Relaxed structures: Cu2ZnSnS4

In Cu2ZnSnS4, one Sn atom in 4 was replaced by Al, Ga or Bi. All runs used one cell of 32 atoms, in which the atoms and the lattice relaxed.

Cu2ZnSnS4 (I-42m), relaxed in PBEsol (GPAW):
{"group": "I-42m", "cell": {"a": 5.383, "c": 10.766}, "sites": [["Cu", "4d", 0, 0.5, 0.25], ["S", "8i", 0.2411, 0.2411, 0.8659], ["Sn", "2b", 0, 0, 0.5], ["Zn", "2a", 0, 0, 0]]}

Al substituting for Sn in Cu2ZnSnS4 (I-42m), 1 in 4, relaxed in PBEsol (GPAW):
{"group": "I-4m2", "cell": {"a": 7.548, "c": 21.511}, "sites": [["Al", "2a", 0, 0, 0], ["Cu", "16j", 0.2449, 0.2481, 0.877], ["S", "8i", 0, 0.2394, 0.1829], ["S", "8i", 0, 0.2427, 0.6815], ["S", "8i", 0, 0.2459, 0.9382], ["S", "8i", 0, 0.2597, 0.4327], ["Sn", "2b", 0, 0, 0.5], ["Sn", "2c", 0, 0.5, 0.25], ["Sn", "2d", 0, 0.5, 0.75], ["Zn", "4e", 0, 0, 0.2515], ["Zn", "4f", 0, 0.5, 0.5018]]}

Ga substituting for Sn in Cu2ZnSnS4 (I-42m), 1 in 4, relaxed in PBEsol (GPAW) (doubtful):
{"group": "I-4m2", "cell": {"a": 7.553, "c": 21.54}, "sites": [["Cu", "16j", 0.2455, 0.2489, 0.8768], ["Ga", "2a", 0, 0, 0], ["S", "8i", 0, 0.24, 0.1827], ["S", "8i", 0, 0.2419, 0.6819], ["S", "8i", 0, 0.2488, 0.9369], ["S", "8i", 0, 0.2596, 0.4328], ["Sn", "2b", 0, 0, 0.5], ["Sn", "2c", 0, 0.5, 0.25], ["Sn", "2d", 0, 0.5, 0.75], ["Zn", "4e", 0, 0, 0.2508], ["Zn", "4f", 0, 0.5, 0.5018]]}

Bi substituting for Sn in Cu2ZnSnS4 (I-42m), 1 in 4, relaxed in PBEsol (GPAW):
{"group": "I-4m2", "cell": {"a": 7.648, "c": 21.626}, "sites": [["Bi", "2a", 0, 0, 0], ["Cu", "16j", 0.247, 0.2483, 0.6258], ["S", "8i", 0, 0.2369, 0.6854], ["S", "8i", 0, 0.2441, 0.1819], ["S", "8i", 0, 0.2585, 0.4332], ["S", "8i", 0, 0.276, 0.928], ["Sn", "2b", 0, 0, 0.5], ["Sn", "2c", 0, 0.5, 0.25], ["Sn", "2d", 0, 0.5, 0.75], ["Zn", "4e", 0, 0, 0.2468], ["Zn", "4f", 0, 0.5, 0.5004]]}
